Crystal record: La4Ni3B6 (R-3m)

The starting structure is that of Tb4Fe3B6 (R-3m), with Fe replaced by Ni, and Tb replaced by La.

Method
VASP relaxed the atoms and the lattice in PBE, with PBE PAW potentials (B, Ni_pv, La), a 520 eV cutoff, Gaussian smearing of 0.1 eV and 6×6×6 k-points along the computed cell's own vectors. The spins are collinear and spin–orbit coupling is left out, so no moment has an orbital part. An atom's moment is the part within a sphere round it, so the atoms' moments needn't add up to the cell's.

Computing times, on virtual CPUs of a shared server
Method | k-points | Work | Runs | Total CPU time
PBE (VASP) | 6×6×6 | 1 cell of 13 atoms, relaxed | 7 | 18 h
A total includes any relaxation, mostly from another method's geometry, and further runs for band edges, spin states, other properties or references, whose cells and meshes can differ.

A machine-learned potential finds that the relaxed structure, once disturbed, distorts and gains about 32 meV per atom or more. The PBE formation energy is against the pure elements, each relaxed by the same method, and has no fitted corrections. In a test on known compounds, such values lay typically 0.05 eV per atom from measured enthalpies, and over 0.18 in one case of ten. It doesn't show whether the crystal is stable against other compounds.

Structure
The crystal is trigonal, R-3m (No. 166, hexagonal axes), with a = 5.342 Å, c = 23.617 Å. These and the sites are of the conventional cell, and the computed one has 13 atoms.

Element | Site | Position | Spin moment in PBE (μB)
B | 18g | 0, 0.3317, 1/2 | 0.00
Ni | 3a | 0, 0, 0 | 0.00
Ni | 6c | 0, 0, 0.1159 | 0.00
La | 6c | 0, 0, 0.2575 | 0.00
La | 6c | 0, 0, 0.4088 | 0.00

Results
Net spin moment of the 13-atom cell: PBE gives 0.01 μB
Formation energy: PBE gives −0.328 eV/atom
Volume: PBE gives 14.97 Å³ per atom

In PBE the state given has no atom with a moment of 0.1 μB or more, and no gap or one of under 0.1 eV. Its spins started with sizes of 1.5 μB on Ni. The crystal was first relaxed from a start with parallel spins, and two other patterns of signs were then tried at that geometry. Both ended with much the same moments as the first. An order that wasn't tried may lie lower. The relaxation kept the symmetry of the atoms and their starting spins. Any distortions of under 0.02 Å were then averaged out.